Ta2NbSb (Ama2)

Ta2NbSb was modelled from Nb3Sb (Pm-3n) by replacing 66.7% of the Nb by Ta in an ordered pattern.

We optimised the atoms and lattice with plane-wave r2SCAN in VASP, keeping the symmetry. For comparison we relaxed it with PBE (VASP), the machine-learned potential MACE-MPA-0 and LAK (VASP).

Computing times, on virtual CPUs of a shared server
Method | k-points | One run
r2SCAN (VASP) | 7×7×7 | not given
r2SCAN (GPAW) | 7×7×7 | 5.4 min on 8 CPUs
PBE (VASP) | 7×7×7 | not given
LAK (VASP) | 7×7×7 | not given
MACE-MPA-0 | n/a | under 1 s on 1 CPU
One run is the wall time to compute the 8-atom cell from scratch, at fixed geometry with those k-points, plus any analysis of its bands, orbitals and charges, which differs between methods.

The density of states is a broadened average over interpolated bands, and can be 20% or more from the value at the Fermi level itself.

The crystal is orthorhombic (Ama2). Its primitive cell in fractional coordinates:
a, b, c = 5.272, 5.284, 5.272 Å; α, β, γ = 90°, 90°, 90°
Nb 0.2501 0 0.5012
Nb 0.9988 0.5 0.2499
Ta 0.7496 0 0.5015
Ta 0.9985 0.5 0.7504
Ta 0.5014 0.75 0.9986
Ta 0.5014 0.25 0.9986
Sb 0.0013 0 0.0011
Sb 0.4989 0.5 0.4987

At 0 K, MACE-MPA-0 finds no imaginary vibration in a supercell of 64 atoms.

Method | Formation energy (eV/atom) | Volume per atom (Å³) | Bulk modulus (GPa) | Density of states within 0.4 eV of E_F (states/eV per atom)
r2SCAN | −0.222 | 18.36 | n/a | 0.45
PBE | −0.157 | 18.57 | n/a | 0.51
MACE-MPA-0 | −0.167 | 18.59 | 241 | n/a
LAK | −0.200 | 19.13 | n/a | 0.44

It has no band gap in r2SCAN, and the states at the Fermi level are mainly Ta d and Nb d.